Relaxed structures: Hf4CN3

One point defect at a time was put into Hf4CN3: C vacancy; N-on-C antisite; N vacancy (site 1 of 2). The perfect cell has 32 atoms. Its lattice was held, and the atoms relaxed.

Hf4CN3 (P4/mmm), relaxed in r2SCAN+rVV10:
{"group": "P4/mmm", "cell": {"a": 3.214, "c": 9.089}, "sites": [["C", "1a", 0, 0, 0], ["Hf", "1c", 0.5, 0.5, 0], ["Hf", "1d", 0.5, 0.5, 0.5], ["Hf", "2g", 0, 0, 0.2463], ["N", "1b", 0, 0, 0.5], ["N", "2h", 0.5, 0.5, 0.2531]]}

A neutral C vacancy in Hf4CN3 (P4/mmm), 32-atom cell, relaxed in r2SCAN:
{"group": "I4/mmm", "cell": {"a": 6.443, "c": 18.22}, "sites": [["C", "2b", 0, 0, 0.5], ["C", "4c", 0, 0.5, 0], ["Hf", "4e", 0, 0, 0.1258], ["Hf", "4e", 0, 0, 0.3754], ["Hf", "8f", 0.25, 0.25, 0.25], ["Hf", "8g", 0, 0.5, 0.1205], ["Hf", "8h", 0.247, 0.247, 0.5], ["N", "4d", 0, 0.5, 0.25], ["N", "4e", 0, 0, 0.2488], ["N", "16m", 0.2488, 0.2488, 0.3724]]}

A neutral C vacancy in Hf4CN3 (P4/mmm), 32-atom cell, relaxed in PBEsol:
{"group": "I4/mmm", "cell": {"a": 6.406, "c": 18.118}, "sites": [["C", "2b", 0, 0, 0.5], ["C", "4c", 0, 0.5, 0], ["Hf", "4e", 0, 0, 0.1273], ["Hf", "4e", 0, 0, 0.3745], ["Hf", "8f", 0.25, 0.25, 0.25], ["Hf", "8g", 0, 0.5, 0.1213], ["Hf", "8h", 0.2459, 0.2459, 0.5], ["N", "4d", 0, 0.5, 0.25], ["N", "4e", 0, 0, 0.2489], ["N", "16m", 0.2497, 0.2497, 0.3733]]}

A neutral C vacancy in Hf4CN3 (P4/mmm), 32-atom cell, relaxed in r2SCAN+rVV10:
{"group": "I4/mmm", "cell": {"a": 6.428, "c": 18.177}, "sites": [["C", "2b", 0, 0, 0.5], ["C", "4c", 0, 0.5, 0], ["Hf", "4e", 0, 0, 0.1258], ["Hf", "4e", 0, 0, 0.3754], ["Hf", "8f", 0.25, 0.25, 0.25], ["Hf", "8g", 0, 0.5, 0.1207], ["Hf", "8h", 0.2471, 0.2471, 0.5], ["N", "4d", 0, 0.5, 0.25], ["N", "4e", 0, 0, 0.2488], ["N", "16m", 0.2489, 0.2489, 0.3725]]}

A neutral N-on-C antisite in Hf4CN3 (P4/mmm), 32-atom cell, relaxed in r2SCAN:
{"group": "I4/mmm", "cell": {"a": 6.443, "c": 18.22}, "sites": [["C", "2b", 0, 0, 0.5], ["C", "4c", 0, 0.5, 0], ["Hf", "4e", 0, 0, 0.1251], ["Hf", "4e", 0, 0, 0.3756], ["Hf", "8f", 0.25, 0.25, 0.25], ["Hf", "8g", 0, 0.5, 0.1226], ["Hf", "8h", 0.2483, 0.2483, 0.5], ["N", "2a", 0, 0, 0], ["N", "4d", 0, 0.5, 0.25], ["N", "4e", 0, 0, 0.2492], ["N", "16m", 0.249, 0.249, 0.126]]}

A neutral N-on-C antisite in Hf4CN3 (P4/mmm), 32-atom cell, relaxed in PBEsol:
{"group": "I4/mmm", "cell": {"a": 6.406, "c": 18.118}, "sites": [["C", "2b", 0, 0, 0.5], ["C", "4c", 0, 0.5, 0], ["Hf", "4e", 0, 0, 0.1251], ["Hf", "4e", 0, 0, 0.3754], ["Hf", "8f", 0.25, 0.25, 0.25], ["Hf", "8g", 0, 0.5, 0.1234], ["Hf", "8h", 0.2487, 0.2487, 0.5], ["N", "2a", 0, 0, 0], ["N", "4d", 0, 0.5, 0.25], ["N", "4e", 0, 0, 0.2492], ["N", "16m", 0.2492, 0.2492, 0.1257]]}

A neutral N-on-C antisite in Hf4CN3 (P4/mmm), 32-atom cell, relaxed in r2SCAN+rVV10:
{"group": "I4/mmm", "cell": {"a": 6.428, "c": 18.177}, "sites": [["C", "2b", 0, 0, 0.5], ["C", "4c", 0, 0.5, 0], ["Hf", "4e", 0, 0, 0.1251], ["Hf", "4e", 0, 0, 0.3755], ["Hf", "8f", 0.25, 0.25, 0.25], ["Hf", "8g", 0, 0.5, 0.1228], ["Hf", "8h", 0.2484, 0.2484, 0.5], ["N", "2a", 0, 0, 0], ["N", "4d", 0, 0.5, 0.25], ["N", "4e", 0, 0, 0.2492], ["N", "16m", 0.249, 0.249, 0.126]]}

A neutral N vacancy (site 1 of 2) in Hf4CN3 (P4/mmm), 32-atom cell, relaxed in r2SCAN:
{"group": "I4/mmm", "cell": {"a": 6.443, "c": 18.22}, "sites": [["C", "4d", 0, 0.5, 0.25], ["C", "4e", 0, 0, 0.2489], ["Hf", "4e", 0, 0, 0.1268], ["Hf", "4e", 0, 0, 0.3731], ["Hf", "8f", 0.25, 0.25, 0.25], ["Hf", "8g", 0, 0.5, 0.1256], ["Hf", "8h", 0.2481, 0.2481, 0.5], ["N", "2b", 0, 0, 0.5], ["N", "4c", 0, 0.5, 0], ["N", "16m", 0.2483, 0.2483, 0.3758]]}

A neutral N vacancy (site 1 of 2) in Hf4CN3 (P4/mmm), 32-atom cell, relaxed in PBEsol:
{"group": "I4/mmm", "cell": {"a": 6.406, "c": 18.118}, "sites": [["C", "4d", 0, 0.5, 0.25], ["C", "4e", 0, 0, 0.2489], ["Hf", "4e", 0, 0, 0.1272], ["Hf", "4e", 0, 0, 0.3735], ["Hf", "8f", 0.25, 0.25, 0.25], ["Hf", "8g", 0, 0.5, 0.1252], ["Hf", "8h", 0.2453, 0.2453, 0.5], ["N", "2b", 0, 0, 0.5], ["N", "4c", 0, 0.5, 0], ["N", "16m", 0.2496, 0.2496, 0.3758]]}

A neutral N vacancy (site 1 of 2) in Hf4CN3 (P4/mmm), 32-atom cell, relaxed in r2SCAN+rVV10:
{"group": "I4/mmm", "cell": {"a": 6.428, "c": 18.177}, "sites": [["C", "4d", 0, 0.5, 0.25], ["C", "4e", 0, 0, 0.2489], ["Hf", "4e", 0, 0, 0.1266], ["Hf", "4e", 0, 0, 0.3733], ["Hf", "8f", 0.25, 0.25, 0.25], ["Hf", "8g", 0, 0.5, 0.1253], ["Hf", "8h", 0.2483, 0.2483, 0.5], ["N", "2b", 0, 0, 0.5], ["N", "4c", 0, 0.5, 0], ["N", "16m", 0.2483, 0.2483, 0.3757]]}
